Relaxed structures: MgMnS2

Shear strain was applied to MgMnS2 between [001] and [010]. The strain is the decrease of the right angle between them, in hundredths of a radian. Indices refer to the conventional cell of the ordered crystal (Cm). Only the atoms relaxed in the strained cells.

MgMnS2 (C2/m), +0.75% shear strain between [001] and [010], spin-polarized, relaxed in PBE (VASP):
8
Lattice="6.1704 0.0231 0.0053 -0.0132 -3.532 0 -0.2737 -0.001 -6.8266" pbc="T T T"
Mg 2.716 0.009 -6.137
S 4.544 -1.752 -5.6
S 1.491 -3.525 -3.968
Mn 5.874 -1.741 -3.604
Mg 2.847 -1.757 -2.724
S 4.688 0.014 -2.186
S 1.634 -1.758 -0.554
Mn 6.004 -3.507 -0.191

MgMnS2 (C2/m), +1.5% shear strain between [001] and [010], spin-polarized, relaxed in PBE (VASP):
8
Lattice="6.1704 0.0463 0.0053 -0.0265 -3.532 0 -0.2737 -0.002 -6.8266" pbc="T T T"
Mg 2.716 0.018 -6.137
S 4.537 -1.738 -5.599
S 1.478 -3.517 -3.968
Mn 5.867 -1.716 -3.604
Mg 2.84 -1.747 -2.724
S 4.688 0.029 -2.186
S 1.628 -1.75 -0.555
Mn 5.99 -3.481 -0.191

MgMnS2 (C2/m), +2.25% shear strain between [001] and [010], spin-polarized, relaxed in PBE (VASP):
8
Lattice="6.1704 0.0694 0.0053 -0.0397 -3.532 0 -0.2737 -0.003 -6.8266" pbc="T T T"
Mg 2.716 0.027 -6.138
S 4.531 -1.724 -5.599
S 1.465 -3.51 -3.968
Mn 5.86 -1.691 -3.604
Mg 2.833 -1.738 -2.724
S 4.687 0.043 -2.185
S 1.621 -1.742 -0.555
Mn 5.977 -3.456 -0.191
